Tetragonal SnPb3S2SeTe from first principles

This crystal was modelled from Pb4S2SeTe (P4mm; itself made from PbS by substitution) by replacing 25% of the Pb by Mg in an ordered pattern, then replacing Mg by Sn.

Structure relaxed by r2SCAN in the program VASP. Relaxed separately: PBEsol (VASP) and the machine-learned potential PET-MAD-S 1.6.

Computing times, on virtual CPUs of a shared Intel Xeon server
Method | k-points | One run
r2SCAN (VASP) | 5×5×5 | 5 min on 8 CPUs
PBEsol (VASP) | 5×5×5 | 5.5 min on 4 CPUs
revTPSS (VASP) | 5×5×5 | 14 min on 1 CPU
SCAN+rVV10 (VASP) | 5×5×5 | 10 min on 4 CPUs
HSE06 (VASP) | 3×3×3 | 19 min on 16 CPUs
PET-MAD-S 1.6 | n/a | under 1 s on 1 CPU
One run is the wall time to compute the 16-atom cell from scratch, at fixed geometry with those k-points, plus any analysis of its bands, orbitals and charges, which differs between methods.

A machine-learned potential finds that this structure, once disturbed, distorts and gains at least 6 meV per atom. Spin-orbit coupling is left out of the properties listed below, though the crystal holds Pb and Te. The formation energy's elemental references include the S8 molecule.

Tetragonal, I4mm (No. 107), with a = 6.149 Å, c = 24.929 Å
S 2a (0, 0, 0.2546), 2a (0, 0, 0.7484), 4b (0, 1/2, 0.1284)
Se 2a (0, 0, 0.0080), 2a (0, 0, 0.5111)
Te 4b (0, 1/2, 0.3787)
Pb 4b (0, 1/2, 0.0054), 2a (0, 0, 0.8604), 4b (0, 1/2, 0.2420), 2a (0, 0, 0.1236)
Sn 2a (0, 0, 0.3621), 2a (0, 0, 0.6228)

Property | Method and value
Band gap (eV) | r2SCAN gives 0.10, PBEsol gives 0.00
Formation energy (eV/atom) | r2SCAN gives −0.530, PBEsol gives −0.439, PET-MAD-S 1.6 gives −0.554
Volume per atom (Å³) | r2SCAN gives 29.45, PBEsol gives 28.14, PET-MAD-S 1.6 gives 29.52

The r2SCAN gap is so narrow that the bands may be crossed or inverted.

At 0 K, PET-MAD-S 1.6 finds it unstable, with imaginary vibration at the zone centre (down to 134i cm⁻¹).